Relaxed structures: K2HfCl2I4

In K2HfCl2I4, every Hf atom was replaced by Ti, Zr or Sn. Each began in the structure of K2HfCl2I4, and the atoms and the lattice relaxed within its symmetry.

K2HfCl2I4 (C2/m), relaxed in r2SCAN+D3(BJ)-ATM (our DFT code):
{"group": "C2/m", "cell": {"a": 12.835, "b": 8.112, "c": 8.062, "beta": 128.75}, "sites": [["Cl", "4i", 0.2377, 0, 0.1801], ["Hf", "2a", 0, 0, 0], ["I", "8j", 0.0355, 0.2488, 0.2826], ["K", "4i", 0.2499, 0, 0.7917]]}

K2HfCl2I4 (C2/m), relaxed in PBE0 (our DFT code):
{"group": "C2/m", "cell": {"a": 13.103, "b": 8.254, "c": 8.152, "beta": 127.04}, "sites": [["Cl", "4i", 0.2268, 0, 0.1578], ["Hf", "2a", 0, 0, 0], ["I", "8j", 0.0375, 0.2451, 0.28], ["K", "4i", 0.2478, 0, 0.7805]]}

K2HfCl2I4 (C2/m), relaxed in HSE06 (our DFT code):
{"group": "C2/m", "cell": {"a": 13.11, "b": 8.27, "c": 8.141, "beta": 126.36}, "sites": [["Cl", "4i", 0.2244, 0, 0.1495], ["Hf", "2a", 0, 0, 0], ["I", "8j", 0.0392, 0.2446, 0.281], ["K", "4i", 0.2444, 0, 0.7711]]}

K2HfCl2I4 (C2/m), relaxed in rev-vdW-DF2 (CP2K):
{"group": "C2/m", "cell": {"a": 12.817, "b": 8.128, "c": 8.079, "beta": 129.06}, "sites": [["Cl", "4i", 0.2392, 0, 0.2934], ["Hf", "2a", 0, 0, 0], ["I", "8j", 0.0347, 0.2494, 0.7865], ["K", "4i", 0.2498, 0.5, 0.2918]]}

K2TiCl2I4 (C2/m), relaxed in PBEsol (our DFT code):
{"group": "C2/m", "cell": {"a": 12.566, "b": 7.902, "c": 7.885, "beta": 128.86}, "sites": [["Cl", "4i", 0.2315, 0, 0.185], ["I", "8j", 0.0319, 0.2466, 0.2767], ["K", "4i", 0.2494, 0, 0.7926], ["Ti", "2a", 0, 0, 0]]}

K2TiCl2I4 (C2/m), relaxed in r2SCAN+D3(BJ)-ATM (our DFT code):
{"group": "C2/m", "cell": {"a": 12.603, "b": 7.978, "c": 7.962, "beta": 129.05}, "sites": [["Cl", "4i", 0.2326, 0, 0.1865], ["I", "8j", 0.0307, 0.2459, 0.2751], ["K", "4i", 0.2496, 0, 0.7929], ["Ti", "2a", 0, 0, 0]]}

K2TiCl2I4 (C2/m), relaxed in PBE0 (our DFT code):
{"group": "C2/m", "cell": {"a": 12.856, "b": 8.115, "c": 8.069, "beta": 127.64}, "sites": [["Cl", "4i", 0.2225, 0, 0.1707], ["I", "8j", 0.0298, 0.2413, 0.269], ["K", "4i", 0.2487, 0, 0.7865], ["Ti", "2a", 0, 0, 0]]}

K2TiCl2I4 (C2/m), relaxed in HSE06 (our DFT code):
{"group": "C2/m", "cell": {"a": 12.865, "b": 8.123, "c": 8.072, "beta": 127.55}, "sites": [["Cl", "4i", 0.2221, 0, 0.1696], ["I", "8j", 0.03, 0.2411, 0.2691], ["K", "4i", 0.2486, 0, 0.786], ["Ti", "2a", 0, 0, 0]]}

K2ZrCl2I4 (C2/m), unstable to distortion according to a learned potential, relaxed in PBEsol (our DFT code) (doubtful: two programs disagree under PBEsol):
{"group": "C2/m", "cell": {"a": 12.82, "b": 8.051, "c": 7.988, "beta": 128.31}, "sites": [["Cl", "4i", 0.2371, 0, 0.1751], ["I", "8j", 0.0383, 0.2506, 0.287], ["K", "4i", 0.2495, 0, 0.7889], ["Zr", "2a", 0, 0, 0]]}

K2ZrCl2I4 (C2/m), unstable to distortion according to a learned potential, relaxed in r2SCAN+D3(BJ)-ATM (our DFT code):
{"group": "C2/m", "cell": {"a": 12.866, "b": 8.124, "c": 8.071, "beta": 128.72}, "sites": [["Cl", "4i", 0.2389, 0, 0.179], ["I", "8j", 0.0367, 0.2501, 0.2852], ["K", "4i", 0.25, 0, 0.7913], ["Zr", "2a", 0, 0, 0]]}

K2ZrCl2I4 (C2/m), unstable to distortion according to a learned potential, relaxed in PBE0 (our DFT code):
{"group": "C2/m", "cell": {"a": 13.114, "b": 8.266, "c": 8.139, "beta": 126.38}, "sites": [["Cl", "4i", 0.2255, 0, 0.1495], ["I", "8j", 0.0397, 0.2457, 0.2827], ["K", "4i", 0.244, 0, 0.7708], ["Zr", "2a", 0, 0, 0]]}

K2ZrCl2I4 (C2/m), unstable to distortion according to a learned potential, relaxed in HSE06 (our DFT code):
{"group": "C2/m", "cell": {"a": 13.122, "b": 8.274, "c": 8.141, "beta": 126.24}, "sites": [["Cl", "4i", 0.2249, 0, 0.1479], ["I", "8j", 0.04, 0.2455, 0.2827], ["K", "4i", 0.2436, 0, 0.7695], ["Zr", "2a", 0, 0, 0]]}

K2SnCl2I4 (C2/m), relaxed in PBEsol (our DFT code):
{"group": "C2/m", "cell": {"a": 12.923, "b": 7.989, "c": 7.98, "beta": 127.84}, "sites": [["Cl", "4i", 0.2387, 0, 0.3024], ["I", "8j", 0.0382, 0.2511, 0.7903], ["K", "4i", 0.2497, 0, 0.7086], ["Sn", "2a", 0, 0, 0]]}

K2SnCl2I4 (C2/m), relaxed in r2SCAN+D3(BJ)-ATM (our DFT code):
{"group": "C2/m", "cell": {"a": 12.932, "b": 8.054, "c": 8.047, "beta": 128.24}, "sites": [["Cl", "4i", 0.2397, 0, 0.301], ["I", "8j", 0.0368, 0.2496, 0.7899], ["K", "4i", 0.2497, 0, 0.707], ["Sn", "2a", 0, 0, 0]]}

K2SnCl2I4 (C2/m), relaxed in PBE0 (our DFT code):
{"group": "C2/m", "cell": {"a": 13.259, "b": 8.177, "c": 8.126, "beta": 126.67}, "sites": [["Cl", "4i", 0.2275, 0, 0.1551], ["I", "8j", 0.0386, 0.2454, 0.2801], ["K", "4i", 0.2472, 0, 0.7813], ["Sn", "2a", 0, 0, 0]]}

K2SnCl2I4 (C2/m), relaxed in HSE06 (our DFT code):
{"group": "C2/m", "cell": {"a": 13.268, "b": 8.188, "c": 8.129, "beta": 126.59}, "sites": [["Cl", "4i", 0.2272, 0, 0.1541], ["I", "8j", 0.0388, 0.2452, 0.2802], ["K", "4i", 0.2471, 0, 0.7807], ["Sn", "2a", 0, 0, 0]]}

K2SnCl2I4 (C2/m), relaxed in rev-vdW-DF2 (CP2K):
{"group": "C2/m", "cell": {"a": 12.897, "b": 8.094, "c": 8.091, "beta": 127.88}, "sites": [["Cl", "4i", 0.2448, 0, 0.3077], ["I", "8j", 0.0391, 0.2527, 0.7887], ["K", "4i", 0.2498, 0.5, 0.2936], ["Sn", "2a", 0, 0, 0]]}

K2TiCl2I4 (C2/m), held on the lattice of K2HfCl2I4, relaxed in r2SCAN (our DFT code):
{"group": "C2/m", "cell": {"a": 12.975, "b": 8.195, "c": 8.131, "beta": 128.28}, "sites": [["Cl", "4i", 0.2237, 0, 0.1748], ["I", "8j", 0.0302, 0.2413, 0.2701], ["K", "4i", 0.2495, 0, 0.7919], ["Ti", "2a", 0, 0, 0]]}

K2TiCl2I4 (C2/m), held on the lattice of K2HfCl2I4, relaxed in PBEsol (our DFT code):
{"group": "C2/m", "cell": {"a": 12.799, "b": 8.047, "c": 7.986, "beta": 128.32}, "sites": [["Cl", "4i", 0.2255, 0, 0.1767], ["I", "8j", 0.0316, 0.2434, 0.2734], ["K", "4i", 0.2493, 0, 0.791], ["Ti", "2a", 0, 0, 0]]}

K2TiCl2I4 (C2/m), held on the lattice of K2HfCl2I4, relaxed in r2SCAN+D3(BJ)-ATM (our DFT code):
{"group": "C2/m", "cell": {"a": 12.835, "b": 8.113, "c": 8.063, "beta": 128.74}, "sites": [["Cl", "4i", 0.2276, 0, 0.1807], ["I", "8j", 0.0303, 0.2432, 0.2722], ["K", "4i", 0.2497, 0, 0.7929], ["Ti", "2a", 0, 0, 0]]}

K2TiCl2I4 (C2/m), held on the lattice of K2HfCl2I4, relaxed in PBE0 (our DFT code):
{"group": "C2/m", "cell": {"a": 13.116, "b": 8.257, "c": 8.147, "beta": 126.73}, "sites": [["Cl", "4i", 0.2151, 0, 0.1575], ["I", "8j", 0.0311, 0.238, 0.2674], ["K", "4i", 0.2472, 0, 0.7814], ["Ti", "2a", 0, 0, 0]]}

K2TiCl2I4 (C2/m), held on the lattice of K2HfCl2I4, relaxed in HSE06 (our DFT code):
{"group": "C2/m", "cell": {"a": 13.107, "b": 8.266, "c": 8.143, "beta": 126.34}, "sites": [["Cl", "4i", 0.2141, 0, 0.152], ["I", "8j", 0.0327, 0.2377, 0.2685], ["K", "4i", 0.2449, 0, 0.7754], ["Ti", "2a", 0, 0, 0]]}
